Crystal record: Cs2CuAuBr6 (I4/mmm)

The starting structure is a calculated one, made by putting other elements into a structure from the Materials Project or the Crystallography Open Database and relaxing it with the learned potential PET-OMat.

The DFT code relaxed the cell in HSE06, with the DFT code's soft PAW datasets, plane waves to 420 eV, Gaussian smearing of 0.02 eV. That geometry also served for the hybrid HISS+SOC. A copy was also relaxed with r2SCAN.

Computing times, on virtual CPUs of a shared Intel Xeon server
Method | k-points | One run
HSE06 | 5×5×5 | 3.3 min on 6 CPUs
r2SCAN | 5×5×5 | 2.3 min on 2 CPUs
r2SCAN+rVV10 | 5×5×5 | 2 min on 1 CPU
HISS+SOC | 3×3×3 | 5.1 min on 6 CPUs
One run is the wall time to compute the 10-atom cell from scratch, at fixed geometry with those k-points, plus any analysis of its bands, orbitals and charges, which differs between methods.

The HISS+SOC k-mesh misses a band edge, which was reached by a step of 0.46 eV along the r2SCAN bands. The formation energy's elemental references include the Br2 molecule. HISS is a doubly range-separated hybrid on PBE, with exact exchange only at middle range.

The crystal is tetragonal (I4/mmm). Its primitive cell in extended XYZ format, in Å:
10
Lattice="-3.9152 3.9152 5.7921 3.9152 -3.9152 5.7921 3.9152 3.9152 -5.7921" pbc="T T T"
Cu 0 0 0
Br 0 0 2.275
Br 0 0 9.309
Br 2.177 2.177 0
Br 1.738 1.738 5.792
Br 1.738 -1.738 5.792
Br -1.738 1.738 5.792
Cs 0 3.915 2.896
Cs 3.915 0 2.896
Au 0 0 5.792

Au has 4 Br at 2.46 Å.

Property | HSE06 | r2SCAN | HISS+SOC
Band gap (eV) | 1.53 | 0.58 | 1.83
Formation energy (eV/atom) | −1.077 | −1.199 | n/a
Volume per atom (Å³) | 35.51 | 33.02 | n/a
Harmonic-mean electron mass (m_e) | n/a | 0.329 | n/a
Harmonic-mean hole mass (m_e) | n/a | 0.31 | n/a

In HSE06 the gap is nearly direct. r2SCAN+rVV10 in a DFT program disagrees on the harmonic-mean electron mass, giving 0.550 m_e. The machine-learned potential PET-OMAD-S+D3(BJ) disagrees on the volume per atom, giving 28.89 Å³.

At 0 K, PBEsol in a DFT program finds no imaginary vibration at the zone centre.